Crystal record: ZnH12TeO9 (R3)

ZnH12TeO9 was modelled from MgH12TeO9 (R3) by replacing Mg by Zn.

How was it computed?
VASP relaxed the cell in PBEsol, with PBE PAW potentials (H, O, Zn, Te), a 520 eV cutoff, Gaussian smearing of 0.02 eV. That geometry also served for G0W0@HSE06 (VASP). A copy was also relaxed with the machine-learned potential MACE-MPA-0.

Computing times, on virtual CPUs of a shared Intel Xeon server
Method | k-points | One run
PBEsol (VASP) | 4×4×4 | 2 min on 1 CPU
TASK (VASP) | 4×4×4 | 7 min on 1 CPU
DD-RSH-CAM (VASP) | 2×2×2 | 6.4 min on 1 CPU
HSE06 (VASP) | 3×3×3 | 2.5 min on 16 CPUs
G0W0@HSE06 (VASP) | 2×2×2 | 15 min on 16 CPUs
evGW0@r2SCAN (VASP) | 2×2×2 | 16 min on 16 CPUs
G0W0+BSE (VASP) | 4×4×4 | 15 min on 16 CPUs
MACE-MPA-0 | n/a | 1.2 s on 1 CPU
One run is the wall time to compute the 23-atom cell from scratch, at fixed geometry with those k-points, plus any analysis of its bands, orbitals and charges, which differs between methods. One run of DD-RSH-CAM (VASP) leaves out the run for its permittivity. Semilocal runs correct the energies, forces and stresses of HSE06 (VASP) for a coarse k-mesh, and a single run's time leaves them out. The time of a method with +BSE in its name includes its semilocal bands and screening, but not the run whose gap it borrows.

The G0W0@HSE06 gap is rough, as its basis and k-mesh aren't fully converged. Spin-orbit coupling is left out of the properties listed below, though the crystal holds Te.

What does the calculation predict?
Band gap (eV): PBEsol gives 4.13, G0W0@HSE06 gives 7.03
Formation energy (eV/atom): PBEsol gives −1.157, MACE-MPA-0 gives −1.232
Volume per atom (Å³): PBEsol gives 8.52, MACE-MPA-0 gives 9.19
Mean static permittivity: PBEsol gives 7.3

In PBEsol the gap is indirect; the valence edge is mainly O p; the conduction edge is mainly Te p and O p. The self-consistent evGW0@r2SCAN in the program VASP gives a band gap of 6.90 eV. Excitons were added by the Bethe-Salpeter equation (G0W0+BSE, in VASP), on PBEsol bands moved rigidly to the gap of G0W0@HSE06. In tests, such excitons' binding energies lay up to 35% above those of published calculations. The ions are held still. In a polar crystal their screening weakens the real binding, at times severalfold if it is well under 1 eV. The equation's k-mesh and limited bands can put its refractive index 5% off, or 10% near the absorption edge. Too narrow a borrowed gap puts the excitons too low by as much, and an index too high. In G0W0+BSE, the lowest direct exciton's binding energy is 1.61 eV, the lowest bright exciton's energy is 5.60 eV and the mean refractive index at 589 nm is 1.70. The binding energy counts from the smallest direct gap, and that exciton is bright.

What is known of its stability?
At 0 K, PBEsol finds no imaginary vibration at the zone centre.

Where are the atoms?
{"space_group": "R3 (No. 146, hexagonal axes)", "abc_angstrom": [8.943, 8.943, 8.485], "angles": [90, 90, 120], "sites": [["H", "9b", 0.5025, 0.1556, 0.0708], ["H", "9b", 0.4041, 0.0232, 0.2116], ["H", "9b", 0.3045, 0.1889, 0.1677], ["H", "9b", 0.1985, 0.2994, 0.1772], ["O", "9b", 0.1899, 0.1837, 0.1535], ["O", "9b", 0.2031, 0.0526, 0.5593], ["O", "9b", 0.4681, 0.1524, 0.1875], ["Zn", "3a", 0, 0, 0.0055], ["Te", "3a", 0, 0, 0.444]]}